Relaxed structures: TiNbSi4

Biaxial strain was applied to TiNbSi4 in the (001) plane. Positive strain is tensile. Indices refer to the conventional cell of the ordered crystal (Pmma). The atoms and the rest of the lattice relaxed, so that the only stress is the imposed one.

TiNbSi4 (Pmma), relaxed in r2SCAN (VASP):
{"group": "Pmma", "cell": {"a": 3.573, "b": 3.531, "c": 13.832}, "sites": [["Nb", "2f", 0.25, 0.5, 0.612], ["Si", "2e", 0.25, 0, 0.4421], ["Si", "2e", 0.25, 0, 0.7582], ["Si", "2f", 0.25, 0.5, 0.2427], ["Si", "2f", 0.25, 0.5, 0.943], ["Ti", "2e", 0.25, 0, 0.1007]]}

TiNbSi4 (Pmma), -1.5% biaxial strain in the (001) plane, relaxed in r2SCAN (VASP):
{"group": "Pmma", "cell": {"a": 3.52, "b": 3.478, "c": 13.979}, "sites": [["Nb", "2f", 0.25, 0.5, 0.6127], ["Si", "2e", 0.25, 0, 0.4426], ["Si", "2e", 0.25, 0, 0.7583], ["Si", "2f", 0.25, 0.5, 0.2426], ["Si", "2f", 0.25, 0.5, 0.9435], ["Ti", "2e", 0.25, 0, 0.1013]]}

TiNbSi4 (Pmma), -1.5% biaxial strain in the (001) plane, relaxed in PBEsol (Quantum ESPRESSO):
{"group": "Pmma", "cell": {"a": 3.513, "b": 3.466, "c": 13.812}, "sites": [["Nb", "2f", 0.25, 0.5, 0.6123], ["Si", "2e", 0.25, 0, 0.4412], ["Si", "2e", 0.25, 0, 0.759], ["Si", "2f", 0.25, 0.5, 0.2422], ["Si", "2f", 0.25, 0.5, 0.9418], ["Ti", "2e", 0.25, 0, 0.1002]]}

TiNbSi4 (Pmma), -3% biaxial strain in the (001) plane, relaxed in r2SCAN (VASP):
{"group": "Pmma", "cell": {"a": 3.466, "b": 3.425, "c": 14.15}, "sites": [["Nb", "2f", 0.25, 0.5, 0.6139], ["Si", "2e", 0.25, 0, 0.443], ["Si", "2e", 0.25, 0, 0.7587], ["Si", "2f", 0.25, 0.5, 0.2422], ["Si", "2f", 0.25, 0.5, 0.9441], ["Ti", "2e", 0.25, 0, 0.1018]]}

TiNbSi4 (Pmma), -3% biaxial strain in the (001) plane, relaxed in PBEsol (Quantum ESPRESSO):
{"group": "Pmma", "cell": {"a": 3.46, "b": 3.414, "c": 13.983}, "sites": [["Nb", "2f", 0.25, 0.5, 0.6132], ["Si", "2e", 0.25, 0, 0.4418], ["Si", "2e", 0.25, 0, 0.7592], ["Si", "2f", 0.25, 0.5, 0.2421], ["Si", "2f", 0.25, 0.5, 0.9425], ["Ti", "2e", 0.25, 0, 0.101]]}

TiNbSi4 (Pmma), -4.5% biaxial strain in the (001) plane, relaxed in r2SCAN (VASP):
{"group": "Pmma", "cell": {"a": 3.413, "b": 3.373, "c": 14.38}, "sites": [["Nb", "2f", 0.25, 0.5, 0.6156], ["Si", "2e", 0.25, 0, 0.4437], ["Si", "2e", 0.25, 0, 0.7588], ["Si", "2f", 0.25, 0.5, 0.2421], ["Si", "2f", 0.25, 0.5, 0.945], ["Ti", "2e", 0.25, 0, 0.1028]]}

TiNbSi4 (Pmma), -4.5% biaxial strain in the (001) plane, relaxed in PBEsol (Quantum ESPRESSO):
{"group": "Pmma", "cell": {"a": 3.406, "b": 3.361, "c": 14.181}, "sites": [["Nb", "2f", 0.25, 0.5, 0.615], ["Si", "2e", 0.25, 0, 0.4424], ["Si", "2e", 0.25, 0, 0.7597], ["Si", "2f", 0.25, 0.5, 0.2417], ["Si", "2f", 0.25, 0.5, 0.9433], ["Ti", "2e", 0.25, 0, 0.1016]]}

TiNbSi4 (Pmma), -4.5% biaxial strain in the (001) plane, other dimensions held, relaxed in r2SCAN (VASP):
{"group": "Pmma", "cell": {"a": 3.413, "b": 3.373, "c": 13.831}, "sites": [["Nb", "2f", 0.25, 0.5, 0.6135], ["Si", "2e", 0.25, 0, 0.4425], ["Si", "2e", 0.25, 0, 0.7599], ["Si", "2f", 0.25, 0.5, 0.2412], ["Si", "2f", 0.25, 0.5, 0.9428], ["Ti", "2e", 0.25, 0, 0.1002]]}

TiNbSi4 (Pmma), -4.5% biaxial strain in the (001) plane, other dimensions held, relaxed in PBEsol (Quantum ESPRESSO):
{"group": "Pmma", "cell": {"a": 3.406, "b": 3.361, "c": 13.662}, "sites": [["Nb", "2f", 0.25, 0.5, 0.613], ["Si", "2e", 0.25, 0, 0.4413], ["Si", "2e", 0.25, 0, 0.7604], ["Si", "2f", 0.25, 0.5, 0.2411], ["Si", "2f", 0.25, 0.5, 0.9413], ["Ti", "2e", 0.25, 0, 0.0993]]}
